Crystal record: MoMnB2 (I41md)

This crystal was built from MoCrB2 (I41md; itself made from CrB by substitution) by replacing Cr by Mn.

How was it computed?
PBE: plane-wave DFT (VASP), gave the structure
MACE-MPA-0: machine-learned potential, relaxed for itself
LAK: meta-GGA DFT (VASP), at the PBE geometry

Computing times, on virtual CPUs of a shared server
Method | k-points | One run
PBE (VASP) | 11×11×11 | 4.9 min on 2 CPUs
LAK (VASP) | 11×11×11 | 6.5 min on 8 CPUs
MACE-MPA-0 | n/a | under 1 s on 1 CPU
One run is the wall time to compute the 8-atom cell from scratch, at fixed geometry with those k-points, plus any analysis of its bands, orbitals and charges, which differs between methods.

The density of states is a broadened average over interpolated bands, and can be 20% or more from the value at the Fermi level itself. The formation energy's elemental references include antiferromagnetic fcc Mn. The spins were started parallel, and another order may lie lower.

Where are the atoms?
data_MoMnB2
_symmetry_space_group_name_H-M 'I41md'
_symmetry_Int_Tables_number 109
_cell_length_a 3.05
_cell_length_b 3.05
_cell_length_c 16.279
_cell_angle_alpha 90
_cell_angle_beta 90
_cell_angle_gamma 90
loop_
_atom_site_label
_atom_site_fract_x
_atom_site_fract_y
_atom_site_fract_z
B1 0 0 0.9036
B2 0 0 0.5912
Mn1 0 0 0.0562
Mo1 0 0 0.449

What does the calculation predict?
Formation energy (eV/atom): PBE gives −0.471, MACE-MPA-0 gives −0.481
Spin moment per atom (μB): PBE gives 0.45, LAK gives 0.67
Volume per atom (Å³): PBE gives 9.47, MACE-MPA-0 gives 9.39
Bulk modulus (GPa): MACE-MPA-0 gives 240
Density of states at E_F (states/eV per atom): PBE gives 0.47, LAK gives 0.32

It has no band gap in PBE, and the states at the Fermi level are mainly Mn d and Mo d.

What is known of its stability?
At 0 K, MACE-MPA-0 finds no imaginary vibration in a supercell of 32 atoms.